Computed properties of Ag2GaScS4 (I-4)

Ag2GaScS4 was derived from Ag2GaAlS4 (I-4) by replacing Al by Sc.

r2SCAN: meta-GGA DFT (VASP), gave the structure
HSE06: hybrid DFT (VASP), at the r2SCAN geometry
PBEsol: plane-wave DFT (VASP), relaxed for itself
PET-OMAD-S: machine-learned potential, relaxed for itself

Computing times, on virtual CPUs of a shared Intel Xeon server
Method | k-points | One run
r2SCAN (VASP) | 6×6×6 | 5.9 min on 2 CPUs
PBEsol (VASP) | 6×6×6 | 3.1 min on 1 CPU
PBEsol0 (VASP) | 3×3×3 | 6.9 min on 8 CPUs
HSE06 (VASP) | 3×3×3 | 5.8 min on 8 CPUs
PET-OMAD-S | n/a | under 1 s on 1 CPU
One run is the wall time to compute the 8-atom cell from scratch, at fixed geometry with those k-points, plus any analysis of its bands, orbitals and charges, which differs between methods. Semilocal runs correct the energies, forces and stresses of PBEsol0 (VASP) and HSE06 (VASP) for a coarse k-mesh, and a single run's time leaves them out.

The formation energy's elemental references include the S8 molecule. The HSE06 k-mesh is coarse, which can put its gap about 0.05 eV off.

The crystal is tetragonal (I-4). Its primitive cell in POSCAR format:
Ag2GaScS4
1.0
-2.866 2.866 5.5638
2.866 -2.866 5.5638
2.866 2.866 -5.5638
Sc S Ga Ag
1 4 1 2
Direct
0.75 0.25 0.5
0.3972 0.8549 0.0136
0.1451 0.1587 0.5423
0.8414 0.3836 0.9864
0.6164 0.6028 0.4577
0.5 0.5 0
0 0 0
0.25 0.75 0.5

Sc has 4 S at 2.46 Å; Ga has 4 S at 2.28 Å; Ag has 4 S at 2.55 to 2.57 Å.

Property | Method and value
Band gap (eV) | r2SCAN gives 2.10, HSE06 gives 2.98, PBEsol gives 1.73
Formation energy (eV/atom) | r2SCAN gives −0.963, PBEsol gives −0.809, PET-OMAD-S gives −0.814
Volume per atom (Å³) | r2SCAN gives 22.85, PBEsol gives 22.08, PET-OMAD-S gives 22.08
Mean static permittivity | PBEsol gives 10.0
Bulk modulus (GPa) | PBEsol gives 69, PET-OMAD-S gives 66
Harmonic-mean electron mass (m_e) | r2SCAN gives 0.928, PBEsol gives 0.903
Harmonic-mean hole mass (m_e) | r2SCAN gives 2.16, HSE06 gives 2.22, PBEsol gives 2.09

In r2SCAN the gap is indirect; the valence edge is mainly Ag d and S p; the conduction edge is mainly Sc d.

At 0 K, PBEsol finds no imaginary vibration at the zone centre.